Relaxed structures: Ti2NBr

Films of Ti2NBr with (11-20) faces were cut to different thicknesses. Each has the bulk's composition, and bare surfaces. Indices refer to the conventional cell of the ordered crystal (P-6m2). The in-plane lattice was held at the bulk's, and all atoms relaxed.

The (11-20) surface of Ti2NBr (P-6m2), 4.6 Å film, relaxed in PBE (Quantum ESPRESSO):
12
Lattice="6.6808 0 0 0 5.3408 0 0 0 16.0847" pbc="T T F"
Br 3.34 0.617 5.675
Ti 1.231 4.427 6.648
Ti 5.45 4.427 6.648
N 0 2.877 6.712
N 0 0.03 8.042
Ti 1.191 1.954 8.042
Ti 5.49 1.954 8.042
Br 3.34 3.413 8.042
N 0 2.877 9.372
Ti 1.231 4.427 9.436
Ti 5.45 4.427 9.436
Br 3.34 0.617 10.41

The (11-20) surface of Ti2NBr (P-6m2), 6.2 Å film, relaxed in PBE (Quantum ESPRESSO):
16
Lattice="6.6808 0 0 0 5.3408 0 0 0 17.6271" pbc="T T F"
Br 3.34 0.697 5.777
N 0 2.888 6.823
Ti 1.25 4.396 6.758
Ti 5.43 4.396 6.758
Br 3.34 3.493 7.944
N 0 0.028 8.048
Ti 1.276 1.843 8.061
Ti 5.405 1.843 8.061
N 0 2.698 9.579
Ti 1.276 4.513 9.567
Ti 5.405 4.513 9.567
Br 3.34 0.823 9.684
N 0 0.218 10.804
Ti 1.25 1.725 10.869
Ti 5.43 1.725 10.869
Br 3.34 3.367 11.85

The (11-20) surface of Ti2NBr (P-6m2), 7.7 Å film, relaxed in PBE (Quantum ESPRESSO):
20
Lattice="6.6808 0 0 0 5.3408 0 0 0 19.1695" pbc="T T F"
Br 3.34 0.618 5.674
Ti 1.246 4.412 6.779
Ti 5.435 4.412 6.779
N 0 2.893 6.854
Br 3.34 3.462 7.833
N 0 0.063 8.079
Ti 1.26 1.866 8.106
Ti 5.421 1.866 8.106
Br 3.34 0.858 9.585
N 0 2.653 9.585
Ti 1.332 4.466 9.585
Ti 5.349 4.466 9.585
N 0 0.063 11.09
Ti 1.26 1.866 11.063
Ti 5.421 1.866 11.063
Br 3.34 3.462 11.337
N 0 2.893 12.315
Ti 1.246 4.412 12.39
Ti 5.435 4.412 12.39
Br 3.34 0.618 13.495

The (11-20) surface of Ti2NBr (P-6m2), 9.3 Å film, relaxed in PBE (Quantum ESPRESSO):
24
Lattice="6.6808 0 0 0 5.3408 0 0 0 20.7118" pbc="T T F"
Br 3.34 0.549 5.596
Ti 1.25 4.431 6.802
Ti 5.431 4.431 6.802
N 0 2.912 6.885
Br 3.34 3.437 7.788
N 0 0.086 8.088
Ti 1.241 1.887 8.145
Ti 5.44 1.887 8.145
Br 3.34 0.846 9.499
N 0 2.683 9.642
Ti 1.325 4.449 9.629
Ti 5.356 4.449 9.629
N 0 0.012 11.069
Ti 1.325 1.778 11.082
Ti 5.356 1.778 11.082
Br 3.34 3.516 11.213
N 0 2.757 12.624
Ti 1.241 4.557 12.567
Ti 5.44 4.557 12.567
Br 3.34 0.766 12.924
N 0 0.242 13.827
Ti 1.25 1.76 13.909
Ti 5.431 1.76 13.909
Br 3.34 3.22 15.115
